Relaxed structures: Co2Pd3

One point defect at a time was put into Co2Pd3: Co vacancy; Pd vacancy (next to 3 Co and 9 Pd). The perfect cell has 35 atoms. Its lattice was held, and the atoms relaxed.

A neutral Co vacancy in Co2Pd3 (R-3m), 35-atom cell, spin-polarized, relaxed in r2SCAN (doubtful: the cells may differ in a second way, such as a distortion that only some of them made, so their differences needn't come from the stated change):
{"group": "R3", "cell": {"a": 7.126, "c": 32.247}, "sites": [["Co", "3a", 0, 0, 0.8024], ["Co", "9b", 0.022, 0.8092, 0.8617], ["Co", "9b", 0.0589, 0.831, 0.47], ["Co", "9b", 0.1339, 0.4126, 0.8071], ["Co", "9b", 0.1534, 0.4466, 0.1966], ["Pd", "3a", 0, 0, 0.0022], ["Pd", "3a", 0, 0, 0.404], ["Pd", "3a", 0, 0, 0.5963], ["Pd", "9b", 0.0464, 0.8102, 0.2571], ["Pd", "9b", 0.0476, 0.8075, 0.6668], ["Pd", "9b", 0.0482, 0.8097, 0.0755], ["Pd", "9b", 0.1401, 0.4288, 0.5943], ["Pd", "9b", 0.141, 0.4285, 0.4052], ["Pd", "9b", 0.1437, 0.429, 0.9989]]}

A neutral Co vacancy in Co2Pd3 (R-3m), 35-atom cell, spin-polarized, relaxed in PBEsol:
{"group": "R3", "cell": {"a": 7.034, "c": 32.104}, "sites": [["Co", "3a", 0, 0, 0.8032], ["Co", "9b", 0.0422, 0.8018, 0.4712], ["Co", "9b", 0.0429, 0.8193, 0.8623], ["Co", "9b", 0.1391, 0.4257, 0.8059], ["Co", "9b", 0.1439, 0.4457, 0.1958], ["Pd", "3a", 0, 0, 0.0005], ["Pd", "3a", 0, 0, 0.4059], ["Pd", "3a", 0, 0, 0.5955], ["Pd", "9b", 0.0466, 0.8081, 0.6669], ["Pd", "9b", 0.0473, 0.8101, 0.0732], ["Pd", "9b", 0.0474, 0.8112, 0.258], ["Pd", "9b", 0.1414, 0.4277, 0.4059], ["Pd", "9b", 0.1414, 0.4281, 0.5946], ["Pd", "9b", 0.1437, 0.4293, 0.9993]]}

A neutral Pd vacancy (next to 3 Co and 9 Pd) in Co2Pd3 (R-3m), 35-atom cell, spin-polarized, relaxed in r2SCAN (doubtful: the cells may differ in a second way, such as a distortion that only some of them made, so their differences needn't come from the stated change):
{"group": "R3", "cell": {"a": 7.126, "c": 32.247}, "sites": [["Co", "3a", 0, 0, 0.049], ["Co", "3a", 0, 0, 0.6594], ["Co", "9b", 0.0352, 0.8037, 0.719], ["Co", "9b", 0.0456, 0.8157, 0.3269], ["Co", "9b", 0.1171, 0.4141, 0.6624], ["Co", "9b", 0.1522, 0.4476, 0.0534], ["Pd", "3a", 0, 0, 0.4533], ["Pd", "3a", 0, 0, 0.8584], ["Pd", "9b", 0.048, 0.8101, 0.1167], ["Pd", "9b", 0.0481, 0.8086, 0.5244], ["Pd", "9b", 0.0503, 0.807, 0.9313], ["Pd", "9b", 0.1402, 0.4198, 0.2627], ["Pd", "9b", 0.142, 0.4297, 0.4512], ["Pd", "9b", 0.1457, 0.4307, 0.8578]]}

A neutral Pd vacancy (next to 3 Co and 9 Pd) in Co2Pd3 (R-3m), 35-atom cell, spin-polarized, relaxed in PBEsol:
{"group": "R3", "cell": {"a": 7.034, "c": 32.104}, "sites": [["Co", "3a", 0, 0, 0.0521], ["Co", "3a", 0, 0, 0.6608], ["Co", "9b", 0.0438, 0.8059, 0.7188], ["Co", "9b", 0.0464, 0.814, 0.3276], ["Co", "9b", 0.1358, 0.4258, 0.6612], ["Co", "9b", 0.1442, 0.4302, 0.0528], ["Pd", "3a", 0, 0, 0.4518], ["Pd", "3a", 0, 0, 0.8577], ["Pd", "9b", 0.0476, 0.8096, 0.1181], ["Pd", "9b", 0.0477, 0.8092, 0.5242], ["Pd", "9b", 0.0519, 0.8069, 0.9299], ["Pd", "9b", 0.1405, 0.421, 0.2628], ["Pd", "9b", 0.1426, 0.429, 0.4513], ["Pd", "9b", 0.1449, 0.4307, 0.8581]]}
